CoNi8 (I4/mmm)

The starting structure is a calculated one from the Alexandria database (agm002264012).

Our DFT code relaxed the cell in PBEsol, with our DFT code's soft PAW datasets, plane waves to 420 eV, Gaussian smearing of 0.1 eV. That geometry also served for the hybrid HSE06 (our DFT code) and r2SCAN (VASP). A copy was also relaxed with the machine-learned potential SevenNet-0.

Computing times, on virtual CPUs of a shared AMD EPYC server
Method | k-points | One run
PBEsol (our DFT code) | 10×10×10 | 2.1 min on 1 CPU
r2SCAN (VASP) | 10×10×10 | not given
OFR2 (VASP) | 10×10×10 | not given
HSE06 (our DFT code) | 10×10×10 | 2 min on 16 CPUs
HISS (our DFT code) | 10×10×10 | 1.7 min on 16 CPUs
SevenNet-0 | n/a | under 1 s on 1 CPU
One run is the wall time to compute the 9-atom cell from scratch, at fixed geometry with those k-points, plus any analysis of its bands, orbitals and charges, which differs between methods.

HSE06 tends to make a metal's bands too wide and its moments too large, so a GGA is often nearer to measurement. The density of states is a broadened average over interpolated bands, and can be 20% or more from the value at the Fermi level itself. Bulk CoNi8 was computed with parallel spins. At its relaxed geometry under PBEsol, the lower of two antiparallel starts ends about 35 meV per magnetic atom higher, and no other order was tried.

data_CoNi8
_symmetry_space_group_name_H-M 'I4/mmm'
_symmetry_Int_Tables_number 139
_cell_length_a 7.346
_cell_length_b 7.346
_cell_length_c 3.463
_cell_angle_alpha 90
_cell_angle_beta 90
_cell_angle_gamma 90
loop_
_atom_site_label
_atom_site_fract_x
_atom_site_fract_y
_atom_site_fract_z
Co1 0 0 0
Ni1 0.3347 0.3347 0
Ni2 0 0.3323 0

At 0 K, SevenNet-0 finds no imaginary vibration in a supercell of 72 atoms.

Formation energy (eV/atom): PBEsol gives −0.007, SevenNet-0 gives 0.025
Spin moment per atom (μB): PBEsol gives 0.75, HSE06 gives 0.94, r2SCAN gives 0.84
Volume per atom (Å³): PBEsol gives 10.38, SevenNet-0 gives 10.83
Bulk modulus (GPa): SevenNet-0 gives 223
Density of states at E_F (states/eV per atom): PBEsol gives 1.36, HSE06 gives 0.27, r2SCAN gives 1.03

It has no band gap in PBEsol, and the states at the Fermi level are mainly Ni d. It has none in HSE06 or HISS either.